Computed properties of Y2NiP (Amm2)

Y2NiP was built from Ca2NiP (Amm2) by replacing Ca by Y.

How was it computed?
The geometry is from r2SCAN (our DFT code, 500 eV cutoff) under symmetry constraints. Values from PBEsol (our DFT code) follow a separate relaxation.

Computing times, on virtual CPUs of a shared AMD EPYC server
Method | k-points | One run
r2SCAN (our DFT code) | 9×9×9 | 62 s on 1 CPU
PBEsol (our DFT code) | 9×9×9 | 38 s on 1 CPU
LAK (VASP) | 9×9×9 | not given
mBEEF (VASP) | 9×9×9 | not given
HSE06 (our DFT code) | 7×7×7 | 1.8 min on 2 CPUs
HSE12s (our DFT code) | 7×7×7 | 1.8 min on 2 CPUs
PBEsol+DMFT (w2dynamics) | 10×8×10 | not given
One run is the wall time to compute the 4-atom cell from scratch, at fixed geometry with those k-points, plus any analysis of its bands, orbitals and charges, which differs between methods. DMFT's k-points and times are for primitive cells, which can have fewer atoms, and one run covers its bands and all the iterations of its loop.

The properties listed below are for a state with no moment on Ni. The formation energy's elemental references include orthorhombic P. The plasma energy is the unscreened one, from the bands' slopes on the Fermi surface, which was sampled on a fine grid of its own, and not on the k-mesh. It is not the plasmon's energy, which is shifted by transitions between bands. Among metals that have been measured, Drude fits to optical data mostly come within 10% of such values for simple and noble metals. They are up to about 40% lower for transition metals and their compounds, and lower still for strongly correlated ones. The mean over directions is a root mean square. The resistivity is only the part that phonons cause in a perfect, ordered crystal, by the Boltzmann equation with harmonic phonons and no thermal expansion. In tests, half of 74 compounds measured 1.1 to 2 times r2SCAN's value, or 1.2 to 2.1 times PBEsol's, in part from their defects. A quarter measured more, carbides often several times as much, and a few about a third less than was computed. With a mean free path under about 3 nm a real metal's resistivity begins to saturate. That is left out, and may be why PBEsol puts titanium's and vanadium's about 25% high. Vanadium's is 60% high in r2SCAN, which makes its coupling too strong. The mean over directions is the inverse of the mean conductivity, and is near a polycrystal's value.

What does the calculation predict?
Property | Method and value
Formation energy (eV/atom) | r2SCAN gives −1.074, PBEsol gives −1.029
Volume per atom (Å³) | r2SCAN gives 20.32, PBEsol gives 19.60
Resistivity from phonons at 300 K (mean over directions), in μΩ cm | r2SCAN gives 59.0, PBEsol gives 76.8
Drude plasma energy (mean over directions), in eV | r2SCAN gives 2.85, PBEsol gives 2.69

It has no band gap in r2SCAN. It has none in HSE06 or HSE12s either. Dynamical mean-field theory (PBEsol+DMFT in w2dynamics; U = 8.5 eV and J = 0.93 eV on Ni d; a static U of 2 eV on P p) describes the paramagnet at 600 K. Such results depend on U and J, and some true Mott insulators stay metals. The paramagnet is a Fermi liquid. It has a mass enhancement of 1.1 and no large unscreened d moment.

What is known of its stability?
At 0 K, r2SCAN finds no imaginary vibration in a supercell of 108 atoms.

Where are the atoms?
The crystal is orthorhombic (Amm2). Its primitive cell in JSON:
{"lattice_angstrom": [[3.9776, 0.0, 0.0], [0.0, 1.956, 5.2222], [0.0, -1.956, 5.2222]], "species": ["P", "Y", "Y", "Ni"], "fractional": [[0.5, 0.4282, 0.4282], [0.0, 0.9973, 0.9973], [0.5, 0.719, 0.719], [0.0, 0.2878, 0.2878]]}